Relaxed structures: MgC2

In MgC2, one Mg atom in 16 was replaced by Cd or Pb. All runs used one cell of 48 atoms, in which the atoms and the lattice relaxed.

MgC2 (P42/mnm), relaxed in r2SCAN+SOC (our DFT code):
{"group": "P4_2/mnm", "cell": {"a": 3.936, "c": 4.934}, "sites": [["C", "4g", 0.1118, 0.1118, 0.5], ["Mg", "2a", 0, 0, 0]]}

MgC2 (P42/mnm), relaxed in MS-PBEl (VASP):
{"group": "P4_2/mnm", "cell": {"a": 3.953, "c": 4.997}, "sites": [["C", "4g", 0.1121, 0.1121, 0.5], ["Mg", "2a", 0, 0, 0]]}

Cd substituting for Mg in MgC2 (P42/mnm), 1 in 16, relaxed in HSE06 (our DFT code):
{"group": "Immm", "cell": {"a": 9.999, "b": 11.117, "c": 11.122}, "sites": [["C", "4g", 0, 0.1954, 0], ["C", "4g", 0, 0.3068, 0], ["C", "4h", 0, 0.1936, 0.5], ["C", "4h", 0, 0.3054, 0.5], ["C", "8l", 0, 0.0559, 0.2579], ["C", "8l", 0, 0.4441, 0.2491], ["C", "8m", 0.2411, 0.5, 0.4441], ["C", "8m", 0.2488, 0.5, 0.0559], ["C", "16o", 0.25, 0.2506, 0.1941], ["Cd", "2a", 0, 0, 0], ["Mg", "2b", 0, 0.5, 0.5], ["Mg", "2c", 0, 0, 0.5], ["Mg", "2d", 0, 0.5, 0], ["Mg", "8l", 0, 0.2502, 0.259], ["Mg", "8m", 0.2483, 0.5, 0.2501], ["Mg", "8n", 0.2494, 0.2538, 0]]}

Cd substituting for Mg in MgC2 (P42/mnm), 1 in 16, relaxed in PBEsol (our DFT code):
{"group": "Immm", "cell": {"a": 9.919, "b": 11.088, "c": 11.108}, "sites": [["C", "4g", 0, 0.1933, 0], ["C", "4g", 0, 0.306, 0], ["C", "4h", 0, 0.193, 0.5], ["C", "4h", 0, 0.306, 0.5], ["C", "8l", 0, 0.0565, 0.2582], ["C", "8l", 0, 0.4435, 0.2485], ["C", "8m", 0.241, 0.5, 0.4436], ["C", "8m", 0.2487, 0.5, 0.0564], ["C", "16o", 0.25, 0.2505, 0.1936], ["Cd", "2a", 0, 0, 0], ["Mg", "2b", 0, 0.5, 0.5], ["Mg", "2c", 0, 0, 0.5], ["Mg", "2d", 0, 0.5, 0], ["Mg", "8l", 0, 0.2502, 0.2588], ["Mg", "8m", 0.2487, 0.5, 0.2501], ["Mg", "8n", 0.25, 0.2463, 0.5]]}

Cd substituting for Mg in MgC2 (P42/mnm), 1 in 16, relaxed in r2SCAN (our DFT code):
{"group": "Immm", "cell": {"a": 9.971, "b": 11.137, "c": 11.144}, "sites": [["C", "4g", 0, 0.1953, 0], ["C", "4g", 0, 0.3067, 0], ["C", "4h", 0, 0.1936, 0.5], ["C", "4h", 0, 0.3054, 0.5], ["C", "8l", 0, 0.0559, 0.2577], ["C", "8l", 0, 0.4441, 0.2491], ["C", "8m", 0.2412, 0.5, 0.4441], ["C", "8m", 0.2487, 0.5, 0.0559], ["C", "16o", 0.25, 0.2494, 0.3059], ["Cd", "2a", 0, 0, 0], ["Mg", "2b", 0, 0.5, 0.5], ["Mg", "2c", 0, 0, 0.5], ["Mg", "2d", 0, 0.5, 0], ["Mg", "8l", 0, 0.2502, 0.2595], ["Mg", "8m", 0.2484, 0.5, 0.2502], ["Mg", "8n", 0.2492, 0.2541, 0]]}

Cd substituting for Mg in MgC2 (P42/mnm), 1 in 16, relaxed in r2SCAN+SOC (our DFT code):
{"group": "Immm", "cell": {"a": 9.97, "b": 11.137, "c": 11.144}, "sites": [["C", "4g", 0, 0.1952, 0], ["C", "4g", 0, 0.3067, 0], ["C", "4h", 0, 0.1936, 0.5], ["C", "4h", 0, 0.3054, 0.5], ["C", "8l", 0, 0.0559, 0.2577], ["C", "8l", 0, 0.4441, 0.2491], ["C", "8m", 0.2412, 0.5, 0.4441], ["C", "8m", 0.2488, 0.5, 0.0559], ["C", "16o", 0.25, 0.2494, 0.3059], ["Cd", "2a", 0, 0, 0], ["Mg", "2b", 0, 0.5, 0.5], ["Mg", "2c", 0, 0, 0.5], ["Mg", "2d", 0, 0.5, 0], ["Mg", "8l", 0, 0.2502, 0.2595], ["Mg", "8m", 0.2484, 0.5, 0.2501], ["Mg", "8n", 0.2492, 0.254, 0]]}

Cd substituting for Mg in MgC2 (P42/mnm), 1 in 16, relaxed in MS-PBEl (VASP):
{"group": "Immm", "cell": {"a": 10.1, "b": 11.185, "c": 11.19}, "sites": [["C", "4g", 0, 0.1952, 0], ["C", "4g", 0, 0.3069, 0], ["C", "4h", 0, 0.1935, 0.5], ["C", "4h", 0, 0.3056, 0.5], ["C", "8l", 0, 0.0561, 0.2578], ["C", "8l", 0, 0.444, 0.2491], ["C", "8m", 0.2412, 0.5, 0.4439], ["C", "8m", 0.2487, 0.5, 0.056], ["C", "16o", 0.2499, 0.2495, 0.306], ["Cd", "2a", 0, 0, 0], ["Mg", "2b", 0, 0.5, 0.5], ["Mg", "2c", 0, 0, 0.5], ["Mg", "2d", 0, 0.5, 0], ["Mg", "8l", 0, 0.2502, 0.259], ["Mg", "8m", 0.2482, 0.5, 0.2501], ["Mg", "8n", 0.2496, 0.2536, 0]]}

Pb substituting for Mg in MgC2 (P42/mnm), 1 in 16, relaxed in HSE06 (our DFT code):
{"group": "Immm", "cell": {"a": 10.037, "b": 11.082, "c": 11.454}, "sites": [["C", "4i", 0, 0, 0.217], ["C", "4i", 0, 0, 0.3244], ["C", "4j", 0, 0.5, 0.1934], ["C", "4j", 0, 0.5, 0.3024], ["C", "8l", 0, 0.249, 0.4455], ["C", "8l", 0, 0.2556, 0.0546], ["C", "8n", 0.2338, 0.444, 0.5], ["C", "8n", 0.2475, 0.4439, 0], ["C", "16o", 0.2499, 0.3059, 0.2457], ["Mg", "2b", 0, 0.5, 0.5], ["Mg", "2c", 0, 0, 0.5], ["Mg", "2d", 0, 0.5, 0], ["Mg", "8l", 0, 0.2551, 0.2508], ["Mg", "8m", 0.2497, 0.5, 0.2297], ["Mg", "8n", 0.244, 0.2508, 0.5], ["Pb", "2a", 0, 0, 0]]}

Pb substituting for Mg in MgC2 (P42/mnm), 1 in 16, relaxed in PBEsol (our DFT code):
{"group": "Immm", "cell": {"a": 9.953, "b": 11.07, "c": 11.427}, "sites": [["C", "4i", 0, 0, 0.216], ["C", "4i", 0, 0, 0.3245], ["C", "4j", 0, 0.5, 0.1931], ["C", "4j", 0, 0.5, 0.3033], ["C", "8l", 0, 0.2483, 0.4449], ["C", "8l", 0, 0.2549, 0.0552], ["C", "8n", 0.234, 0.4434, 0.5], ["C", "8n", 0.2473, 0.4434, 0], ["C", "16o", 0.2498, 0.3064, 0.2453], ["Mg", "2b", 0, 0.5, 0.5], ["Mg", "2c", 0, 0, 0.5], ["Mg", "2d", 0, 0.5, 0], ["Mg", "8l", 0, 0.254, 0.2507], ["Mg", "8m", 0.2494, 0.5, 0.2299], ["Mg", "8n", 0.2447, 0.2506, 0.5], ["Pb", "2a", 0, 0, 0]]}

Pb substituting for Mg in MgC2 (P42/mnm), 1 in 16, relaxed in r2SCAN (our DFT code):
{"group": "Immm", "cell": {"a": 10.014, "b": 11.104, "c": 11.476}, "sites": [["C", "4i", 0, 0, 0.2171], ["C", "4i", 0, 0, 0.3245], ["C", "4j", 0, 0.5, 0.1934], ["C", "4j", 0, 0.5, 0.3024], ["C", "8l", 0, 0.2488, 0.4455], ["C", "8l", 0, 0.2557, 0.0546], ["C", "8n", 0.2335, 0.444, 0.5], ["C", "8n", 0.2476, 0.4439, 0], ["C", "16o", 0.2499, 0.3059, 0.2454], ["Mg", "2b", 0, 0.5, 0.5], ["Mg", "2c", 0, 0, 0.5], ["Mg", "2d", 0, 0.5, 0], ["Mg", "8l", 0, 0.2558, 0.2508], ["Mg", "8m", 0.2499, 0, 0.271], ["Mg", "8n", 0.2441, 0.2508, 0.5], ["Pb", "2a", 0, 0, 0]]}

Pb substituting for Mg in MgC2 (P42/mnm), 1 in 16, relaxed in r2SCAN+SOC (our DFT code):
{"group": "Immm", "cell": {"a": 10.013, "b": 11.104, "c": 11.473}, "sites": [["C", "4i", 0, 0, 0.2169], ["C", "4i", 0, 0, 0.3244], ["C", "4j", 0, 0.5, 0.1934], ["C", "4j", 0, 0.5, 0.3025], ["C", "8l", 0, 0.2488, 0.4455], ["C", "8l", 0, 0.2557, 0.0546], ["C", "8n", 0.2335, 0.4439, 0.5], ["C", "8n", 0.2476, 0.4439, 0], ["C", "16o", 0.2499, 0.3059, 0.2454], ["Mg", "2b", 0, 0.5, 0.5], ["Mg", "2c", 0, 0, 0.5], ["Mg", "2d", 0, 0.5, 0], ["Mg", "8l", 0, 0.2558, 0.2508], ["Mg", "8m", 0.2499, 0, 0.271], ["Mg", "8n", 0.2441, 0.2508, 0.5], ["Pb", "2a", 0, 0, 0]]}

Pb substituting for Mg in MgC2 (P42/mnm), 1 in 16, relaxed in MS-PBEl (VASP):
{"group": "Immm", "cell": {"a": 10.13, "b": 11.15, "c": 11.525}, "sites": [["C", "4i", 0, 0, 0.2169], ["C", "4i", 0, 0, 0.3245], ["C", "4j", 0, 0.5, 0.1934], ["C", "4j", 0, 0.5, 0.3027], ["C", "8l", 0, 0.2488, 0.4454], ["C", "8l", 0, 0.2549, 0.0548], ["C", "8n", 0.2342, 0.4438, 0.5], ["C", "8n", 0.2473, 0.4438, 0], ["C", "16o", 0.2498, 0.3061, 0.246], ["Mg", "2b", 0, 0.5, 0.5], ["Mg", "2c", 0, 0, 0.5], ["Mg", "2d", 0, 0.5, 0], ["Mg", "8l", 0, 0.2537, 0.2507], ["Mg", "8m", 0.249, 0.5, 0.2306], ["Mg", "8n", 0.244, 0.2508, 0.5], ["Pb", "2a", 0, 0, 0]]}
